Monoclinic MoWPt4 from first principles

MoWPt4 was built from WPt2 (Immm) by replacing 50% of the W by Mo in an ordered pattern.

How was it computed?
The geometry is from r2SCAN (VASP, 450 eV cutoff) under symmetry constraints. Single-point runs followed with the hybrid HSE06 (VASP). Values from the machine-learned potential PET-MAD-S 1.6 follow a separate relaxation.

Computing times, on virtual CPUs of a shared Intel Xeon server
Method | k-points | One run
r2SCAN (VASP) | 10×10×9 | not given
r2SCAN (GPAW) | 10×10×9 | 6.2 min on 8 CPUs
MGGAC (VASP) | 10×10×9 | not given
HSE06 (VASP) | 8×8×8 | not given
PET-MAD-S 1.6 | n/a | under 1 s on 1 CPU
PBEsol+DMFT (w2dynamics) | 8×8×8 | not given
One run is the wall time to compute the 6-atom cell from scratch, at fixed geometry with those k-points, plus any analysis of its bands, orbitals and charges, which differs between methods. HSE06 (VASP) takes its exact exchange from every second k-point along each axis. DMFT's k-points and times are for primitive cells, which can have fewer atoms, and one run covers its bands and all the iterations of its loop.

HSE06 tends to make a metal's bands too wide and its moments too large, so a GGA is often nearer to measurement. The density of states is a broadened average over interpolated bands, and can be 20% or more from the value at the Fermi level itself.

Where are the atoms?
The crystal is monoclinic (C2/m). Its primitive cell in extended XYZ format, in Å:
6
Lattice="0.8288 -4.1563 2.2688 0.8288 4.1563 2.2688 -4.8303 0 0.0039" pbc="T T T"
Mo 0 0 0
W -1.586 0 2.271
Pt -1.586 2.797 2.271
Pt 0.829 -1.355 2.269
Pt 0.829 1.355 2.269
Pt -1.586 -2.797 2.271

What is known of its stability?
At 0 K, PET-MAD-S 1.6 finds a vibration that is very soft or unstable.

What does the calculation predict?
Property | r2SCAN | HSE06 | PET-MAD-S 1.6
Formation energy (eV/atom) | −0.368 | n/a | −0.364
Volume per atom (Å³) | 15.19 | n/a | 15.17
Bulk modulus (GPa) | n/a | n/a | 259
Density of states at E_F (states/eV per atom) | 0.55 | 0.44 | n/a

It has no band gap in r2SCAN, and the states at the Fermi level are mainly Pt d and Mo d. It has none in HSE06 either. Dynamical mean-field theory (PBEsol+DMFT in w2dynamics; U = 3.2 eV and J = 0.53 eV on Mo d) describes the paramagnet at 600 K. Such results depend on U and J. The paramagnet is a Fermi liquid. It has a mass enhancement of 1.0 and no large unscreened d moment.